Orthorhombic CaCr2Nb2O9 from first principles

The starting structure is that of SrBi2Ta2O9 (Aea2), with Bi replaced by Cr, Sr replaced by Ca, and Ta replaced by Nb.

Method
VASP relaxed the atoms and the lattice in PBE+U, with PBE PAW potentials (O, Ca_pv, Cr_pv, Nb_pv), a 520 eV cutoff, Gaussian smearing of 0.05 eV, U = 3.7 eV on Cr d and 4×4×4 k-points along the computed cell's own vectors. r2SCAN was run once at that geometry, with no U, from the same starting spins. Its potential for Cr has the 3p shell in the core. The spins are collinear and spin–orbit coupling is left out, so no moment has an orbital part. An atom's moment is the part within a sphere round it, so the atoms' moments needn't add up to the cell's. In a test, such moments on V to Ni lay typically 0.2 to 0.4 μB from measured ordered moments. In a test, a search of spin orders like the one below ended with antiparallel spins for three in four known antiferromagnets, and with parallel ones for seven in eight ferromagnets.

Computing times, on virtual CPUs of a shared Intel Xeon server
Method | k-points | Work | Runs | Total CPU time
PBE+U (VASP) | 4×4×4 | 1 cell of 28 atoms, relaxed | 5 | 3.9 h
r2SCAN (VASP) | 4×4×4 | 1 cell of 28 atoms, fixed geometry | 1 | 2.1 h
A total includes any relaxation, mostly from another method's geometry, and further runs for band edges, spin states, other properties or references, whose cells and meshes can differ.

The atoms moved far, or the cell changed much in shape, as it relaxed. So its bonds may not be those of the starting structure. The PBE+U formation energy is against the pure elements, each relaxed by the same method but with no U on Cr. It includes the fitted corrections of Wang et al. (2021) that the Materials Project uses: −0.687 eV for each O and −1.999 eV for each Cr. In a test on known compounds, such values lay typically 0.05 eV per atom from measured enthalpies, and over 0.18 in one case of ten. It doesn't show whether the crystal is stable against other compounds.

Structure
The crystal is orthorhombic, Aea2 (No. 41), with a = 5.484 Å, b = 24.371 Å, c = 5.510 Å. These and the sites are of the conventional cell, and the computed one has 28 atoms.

Element | Site | Position | Spin moment in PBE+U (μB) | Spin moment in r2SCAN (μB)
O | 8b | 0.1231, 0.1611, 0.4467 | −0.03 | −0.01
O | 8b | 0.4110, 0.2415, 0.3260 | −0.08 | −0.05
O | 4a | 0, 0, 0.4874 | 0.00 | 0.00
O | 8b | 0.1984, 0.4151, 0.2667 | 0.00 | 0.00
O | 8b | 0.1893, 0.0687, 0.1580 | 0.00 | 0.00
Ca | 4a | 0, 0, 0.9189 | 0.00 | 0.00
Cr | 8b | 0.1450, 0.2111, 0.1497 | 2.98 | 2.91
Nb | 8b | 0.0056, 0.0861, 0.4463 | 0.02 | 0.03

Results
Property | Method and value
Net spin moment of the 28-atom cell | PBE+U gives 12.00 μB, r2SCAN gives 12.00 μB
Formation energy | PBE+U gives −2.771 eV/atom
Volume | PBE+U gives 13.15 Å³ per atom

In PBE+U the state given has parallel spins, and a gap at the computed k-points. Its spins started with sizes of 4 μB on Cr and 0.6 μB on Nb. The crystal was first relaxed from a start with parallel spins, and two other patterns of signs were then tried at that geometry. The first state is the one given. The nearest other had antiparallel spins that cancel, and lay 14 meV per atom of Cr above it. An order that wasn't tried may lie lower. The relaxation kept the symmetry of the atoms and their starting spins. Any distortions of under 0.02 Å were then averaged out.